Crystal record: Co3Ni3Cd2N2 (P-4m2)

Co3Ni3Cd2N2 was derived from Co3Ni3Cd2N2 (Pmmm; itself made from Co3CdN by substitution) by rearranging the Co and Ni atoms into a pattern of space group P-4m2.

We optimised the atoms and lattice with plane-wave PBEsol, keeping the symmetry. We then ran r2SCAN on the result. For comparison we relaxed it with the machine-learned potential PET-OMat-S.

Computing times, on virtual CPUs of a shared Intel Xeon (Granite Rapids) server
Method | k-points | One run
PBEsol | 8×8×4 | 2.3 min on 4 CPUs
r2SCAN | 8×8×4 | 5.5 min on 2 CPUs
PET-OMat-S | n/a | under 1 s on 1 CPU
One run is the wall time to compute the 10-atom cell from scratch, at fixed geometry with those k-points, plus any analysis of its bands, orbitals and charges, which differs between methods.

Bulk Co3Ni3Cd2N2 (P-4m2 order) was computed with parallel spins. At its relaxed geometry under PBEsol, the lower of two antiparallel starts ends about 25 meV per magnetic atom higher, and no other order was tried.

The crystal is tetragonal (P-4m2). Its primitive cell in JSON:
{"lattice_angstrom": [[3.7887, 0.0, 0.0], [0.0, 0.0, -3.7887], [0.0, 7.6047, 0.0]], "species": ["N", "N", "Co", "Co", "Co", "Ni", "Ni", "Ni", "Cd", "Cd"], "fractional": [[0.5, 0.5, 0.0], [0.5, 0.5, 0.5], [0.5, 0.0, 0.994], [0.0, 0.5, 0.506], [0.5, 0.5, 0.75], [0.0, 0.5, 0.9982], [0.5, 0.0, 0.5018], [0.5, 0.5, 0.25], [0.0, 0.0, 0.75], [0.0, 0.0, 0.25]]}

Formation energy (eV/atom): PBEsol gives −0.084, PET-OMat-S gives −0.034
Spin moment per atom (μB): PBEsol gives 0.37, r2SCAN gives 0.49
Volume per atom (Å³): PBEsol gives 10.92, PET-OMat-S gives 11.49
Bulk modulus (GPa): PET-OMat-S gives 182

It has no band gap in PBEsol, and the states at the Fermi level are mainly Co d and Ni d.

At 0 K, PET-OMat-S finds no imaginary vibration in a supercell of 40 atoms. In PBEsol another ordering, of space group P4mm, lies 16 meV/atom lower.